Relaxed structures: Ga2PSb

In Ga2PSb, every Ga atom was replaced by B, Al or In. Each began in the structure of Ga2PSb, and the atoms and the lattice relaxed within its symmetry.

Ga2PSb (P3m1), relaxed in r2SCAN:
{"group": "P3m1", "cell": {"a": 4.086, "c": 27.013}, "sites": [["Ga", "1a", 0, 0, 0.1335], ["Ga", "1a", 0, 0, 0.3835], ["Ga", "1a", 0, 0, 0.6116], ["Ga", "1a", 0, 0, 0.8835], ["Ga", "1c", "2/3", "1/3", 0.2474], ["Ga", "1c", "2/3", "1/3", 0.4975], ["Ga", "1c", "2/3", "1/3", 0.7479], ["Ga", "1c", "2/3", "1/3", 0.9974], ["P", "1a", 0, 0, 0.221], ["P", "1a", 0, 0, 0.4711], ["P", "1a", 0, 0, 0.971], ["P", "1c", "2/3", "1/3", 0.586], ["Sb", "1a", 0, 0, 0.7104], ["Sb", "1c", "2/3", "1/3", 0.0955], ["Sb", "1c", "2/3", "1/3", 0.3456], ["Sb", "1c", "2/3", "1/3", 0.8453]]}

Ga2PSb (P3m1), relaxed in r2SCAN+SOC:
{"group": "P3m1", "cell": {"a": 4.085, "c": 27.017}, "sites": [["Ga", "1a", 0, 0, 0.1334], ["Ga", "1a", 0, 0, 0.3837], ["Ga", "1a", 0, 0, 0.6118], ["Ga", "1a", 0, 0, 0.8833], ["Ga", "1c", "2/3", "1/3", 0.2473], ["Ga", "1c", "2/3", "1/3", 0.4977], ["Ga", "1c", "2/3", "1/3", 0.7479], ["Ga", "1c", "2/3", "1/3", 0.9972], ["P", "1a", 0, 0, 0.221], ["P", "1a", 0, 0, 0.4712], ["P", "1a", 0, 0, 0.9709], ["P", "1c", "2/3", "1/3", 0.586], ["Sb", "1a", 0, 0, 0.7104], ["Sb", "1c", "2/3", "1/3", 0.0955], ["Sb", "1c", "2/3", "1/3", 0.3455], ["Sb", "1c", "2/3", "1/3", 0.8453]]}

B2PSb (P3m1), relaxed in r2SCAN:
{"group": "P3m1", "cell": {"a": 3.452, "c": 22.949}, "sites": [["B", "1a", 0, 0, 0.1344], ["B", "1a", 0, 0, 0.3845], ["B", "1a", 0, 0, 0.6114], ["B", "1a", 0, 0, 0.8844], ["B", "1c", "2/3", "1/3", 0.2466], ["B", "1c", "2/3", "1/3", 0.4977], ["B", "1c", "2/3", "1/3", 0.7486], ["B", "1c", "2/3", "1/3", 0.9965], ["P", "1a", 0, 0, 0.2196], ["P", "1a", 0, 0, 0.4695], ["P", "1a", 0, 0, 0.9695], ["P", "1c", "2/3", "1/3", 0.5846], ["Sb", "1a", 0, 0, 0.7116], ["Sb", "1c", "2/3", "1/3", 0.0964], ["Sb", "1c", "2/3", "1/3", 0.3464], ["Sb", "1c", "2/3", "1/3", 0.8464]]}

B2PSb (P3m1), relaxed in PBEsol:
{"group": "P3m1", "cell": {"a": 3.434, "c": 22.84}, "sites": [["B", "1a", 0, 0, 0.1347], ["B", "1a", 0, 0, 0.3848], ["B", "1a", 0, 0, 0.6109], ["B", "1a", 0, 0, 0.8846], ["B", "1c", "2/3", "1/3", 0.2466], ["B", "1c", "2/3", "1/3", 0.4976], ["B", "1c", "2/3", "1/3", 0.7485], ["B", "1c", "2/3", "1/3", 0.9964], ["P", "1a", 0, 0, 0.22], ["P", "1a", 0, 0, 0.4699], ["P", "1a", 0, 0, 0.9698], ["P", "1c", "2/3", "1/3", 0.5845], ["Sb", "1a", 0, 0, 0.711], ["Sb", "1c", "2/3", "1/3", 0.0962], ["Sb", "1c", "2/3", "1/3", 0.3463], ["Sb", "1c", "2/3", "1/3", 0.8462]]}

Al2PSb (P3m1), relaxed in r2SCAN:
{"group": "P3m1", "cell": {"a": 4.104, "c": 27.142}, "sites": [["Al", "1a", 0, 0, 0.1339], ["Al", "1a", 0, 0, 0.3839], ["Al", "1a", 0, 0, 0.6111], ["Al", "1a", 0, 0, 0.8839], ["Al", "1c", "2/3", "1/3", 0.247], ["Al", "1c", "2/3", "1/3", 0.4976], ["Al", "1c", "2/3", "1/3", 0.7475], ["Al", "1c", "2/3", "1/3", 0.9971], ["P", "1a", 0, 0, 0.2217], ["P", "1a", 0, 0, 0.4717], ["P", "1a", 0, 0, 0.9717], ["P", "1c", "2/3", "1/3", 0.5856], ["Sb", "1a", 0, 0, 0.7094], ["Sb", "1c", "2/3", "1/3", 0.0952], ["Sb", "1c", "2/3", "1/3", 0.3452], ["Sb", "1c", "2/3", "1/3", 0.8453]]}

Al2PSb (P3m1), relaxed in PBEsol:
{"group": "P3m1", "cell": {"a": 4.093, "c": 27.044}, "sites": [["Al", "1a", 0, 0, 0.1341], ["Al", "1a", 0, 0, 0.3841], ["Al", "1a", 0, 0, 0.6107], ["Al", "1a", 0, 0, 0.8841], ["Al", "1c", "2/3", "1/3", 0.2469], ["Al", "1c", "2/3", "1/3", 0.4974], ["Al", "1c", "2/3", "1/3", 0.7474], ["Al", "1c", "2/3", "1/3", 0.9969], ["P", "1a", 0, 0, 0.2221], ["P", "1a", 0, 0, 0.472], ["P", "1a", 0, 0, 0.9721], ["P", "1c", "2/3", "1/3", 0.5856], ["Sb", "1a", 0, 0, 0.709], ["Sb", "1c", "2/3", "1/3", 0.0952], ["Sb", "1c", "2/3", "1/3", 0.3452], ["Sb", "1c", "2/3", "1/3", 0.8453]]}

In2PSb (P3m1), relaxed in r2SCAN:
{"group": "P3m1", "cell": {"a": 4.394, "c": 29.014}, "sites": [["In", "1a", 0, 0, 0.1331], ["In", "1a", 0, 0, 0.3831], ["In", "1a", 0, 0, 0.612], ["In", "1a", 0, 0, 0.8831], ["In", "1c", "2/3", "1/3", 0.2475], ["In", "1c", "2/3", "1/3", 0.4974], ["In", "1c", "2/3", "1/3", 0.7479], ["In", "1c", "2/3", "1/3", 0.9975], ["P", "1a", 0, 0, 0.2215], ["P", "1a", 0, 0, 0.4715], ["P", "1a", 0, 0, 0.9714], ["P", "1c", "2/3", "1/3", 0.5864], ["Sb", "1a", 0, 0, 0.7101], ["Sb", "1c", "2/3", "1/3", 0.0952], ["Sb", "1c", "2/3", "1/3", 0.3452], ["Sb", "1c", "2/3", "1/3", 0.845]]}

In2PSb (P3m1), relaxed in PBEsol:
{"group": "P3m1", "cell": {"a": 4.37, "c": 28.837}, "sites": [["In", "1a", 0, 0, 0.1334], ["In", "1a", 0, 0, 0.3835], ["In", "1a", 0, 0, 0.6113], ["In", "1a", 0, 0, 0.8834], ["In", "1c", "2/3", "1/3", 0.2474], ["In", "1c", "2/3", "1/3", 0.4973], ["In", "1c", "2/3", "1/3", 0.7477], ["In", "1c", "2/3", "1/3", 0.9973], ["P", "1a", 0, 0, 0.2218], ["P", "1a", 0, 0, 0.4719], ["P", "1a", 0, 0, 0.9717], ["P", "1c", "2/3", "1/3", 0.5865], ["Sb", "1a", 0, 0, 0.7096], ["Sb", "1c", "2/3", "1/3", 0.0951], ["Sb", "1c", "2/3", "1/3", 0.3453], ["Sb", "1c", "2/3", "1/3", 0.8448]]}

In2PSb (P3m1), relaxed in r2SCAN+SOC:
{"group": "P3m1", "cell": {"a": 4.392, "c": 29.002}, "sites": [["In", "1a", 0, 0, 0.1332], ["In", "1a", 0, 0, 0.3835], ["In", "1a", 0, 0, 0.6118], ["In", "1a", 0, 0, 0.883], ["In", "1c", "2/3", "1/3", 0.2475], ["In", "1c", "2/3", "1/3", 0.4976], ["In", "1c", "2/3", "1/3", 0.7477], ["In", "1c", "2/3", "1/3", 0.9973], ["P", "1a", 0, 0, 0.2216], ["P", "1a", 0, 0, 0.4718], ["P", "1a", 0, 0, 0.9714], ["P", "1c", "2/3", "1/3", 0.5866], ["Sb", "1a", 0, 0, 0.71], ["Sb", "1c", "2/3", "1/3", 0.0951], ["Sb", "1c", "2/3", "1/3", 0.3453], ["Sb", "1c", "2/3", "1/3", 0.8448]]}

Al2PSb (P3m1), held on the lattice of Ga2PSb, relaxed in r2SCAN:
{"group": "P3m1", "cell": {"a": 4.086, "c": 27.013}, "sites": [["Al", "1a", 0, 0, 0.134], ["Al", "1a", 0, 0, 0.3839], ["Al", "1a", 0, 0, 0.611], ["Al", "1a", 0, 0, 0.884], ["Al", "1c", "2/3", "1/3", 0.247], ["Al", "1c", "2/3", "1/3", 0.4976], ["Al", "1c", "2/3", "1/3", 0.7475], ["Al", "1c", "2/3", "1/3", 0.997], ["P", "1a", 0, 0, 0.2218], ["P", "1a", 0, 0, 0.4718], ["P", "1a", 0, 0, 0.9719], ["P", "1c", "2/3", "1/3", 0.5857], ["Sb", "1a", 0, 0, 0.7093], ["Sb", "1c", "2/3", "1/3", 0.0952], ["Sb", "1c", "2/3", "1/3", 0.3451], ["Sb", "1c", "2/3", "1/3", 0.8453]]}

Al2PSb (P3m1), held on the lattice of Ga2PSb, relaxed in PBEsol:
{"group": "P3m1", "cell": {"a": 4.072, "c": 26.912}, "sites": [["Al", "1a", 0, 0, 0.1342], ["Al", "1a", 0, 0, 0.3841], ["Al", "1a", 0, 0, 0.6105], ["Al", "1a", 0, 0, 0.8842], ["Al", "1c", "2/3", "1/3", 0.2468], ["Al", "1c", "2/3", "1/3", 0.4974], ["Al", "1c", "2/3", "1/3", 0.7475], ["Al", "1c", "2/3", "1/3", 0.9969], ["P", "1a", 0, 0, 0.2222], ["P", "1a", 0, 0, 0.4721], ["P", "1a", 0, 0, 0.9722], ["P", "1c", "2/3", "1/3", 0.5857], ["Sb", "1a", 0, 0, 0.7088], ["Sb", "1c", "2/3", "1/3", 0.0951], ["Sb", "1c", "2/3", "1/3", 0.345], ["Sb", "1c", "2/3", "1/3", 0.8452]]}
